Computed properties of KLuFeCl6 (P312)

This crystal was built from KYCoCl6 (P312) by replacing Co by Fe, then replacing Y by Lu.

How was it computed?
Structure relaxed by r2SCAN in the program VASP. Also run on that structure: the hybrid HSE06 (VASP). Relaxed separately: PBEsol (VASP) and the machine-learned potential SevenNet-l3i5.

Computing times, on virtual CPUs of a shared Intel Xeon server
Method | k-points | One run
r2SCAN (VASP) | 6×6×5 | not given
r2SCAN (GPAW) | 6×6×5 | 7.7 min on 8 CPUs
PBEsol (VASP) | 6×6×5 | not given
TPSS (VASP) | 6×6×5 | not given
CAM-B3LYP (VASP) | 3×3×3 | not given
HSE06 (VASP) | 3×3×3 | not given
SevenNet-l3i5 | n/a | under 1 s on 1 CPU
PBEsol+DMFT (w2dynamics) | 6×6×6 | not given
One run is the wall time to compute the 9-atom cell from scratch, at fixed geometry with those k-points, plus any analysis of its bands, orbitals and charges, which differs between methods. DMFT's k-points and times are for primitive cells, which can have fewer atoms, and one run covers its bands and all the iterations of its loop.

The spins were started parallel, and another order may lie lower. A review of the runs doubts the band gap from HSE06 (VASP), as the run may have ended in a false, metastable or unconverged electronic or spin state.

Where are the atoms?
{"space_group": "P312 (No. 149)", "abc_angstrom": [6.59, 6.59, 6.839], "angles": [90, 90, 120], "sites": [["Cl", "6l", 0.3748, 0.0119, 0.2892], ["K", "1a", 0, 0, 0], ["Fe", "1f", 0.6667, 0.3333, 0.5], ["Lu", "1d", 0.3333, 0.6667, 0.5]]}

K has 6 Cl at 3.13 Å; Lu has 6 Cl at 2.59 Å; Fe has 6 Cl at 2.49 Å.

What is known of its stability?
At 0 K, SevenNet-l3i5 finds no imaginary vibration in a supercell of 72 atoms.

What does the calculation predict?
Property | r2SCAN | HSE06 | PBEsol | SevenNet-l3i5
Band gap (eV) | 0.85 | 1.21 | 0.05 | n/a
Formation energy (eV/atom) | −2.012 | n/a | −1.693 | −1.743
Spin moment per atom (μB) | 0.44 | 0.44 | 0.44 | n/a
Volume per atom (Å³) | 28.58 | n/a | 28.00 | 28.92
Bulk modulus (GPa) | n/a | n/a | n/a | 19

In r2SCAN the valence edge is mainly Fe d; the conduction edge is mainly Fe d. CAM-B3LYP typically makes a semiconductor's gap 2.5 eV too wide. The hybrid CAM-B3LYP in the program VASP disagrees on the band gap, giving 7.22 eV. Dynamical mean-field theory (PBEsol+DMFT in w2dynamics; U = 7.2 eV and J = 0.82 eV on Fe d; a static U of 4 eV on Cl p; no 4f states) describes the paramagnet at 600 K. Such results depend on U and J, and a gap is typically 0.6 eV off. The paramagnet is an insulator, whose states are 94% Fe d just below the gap and 8% just above. It has a gap of about 3.8 eV and unscreened d moments of up to 3.9 μB.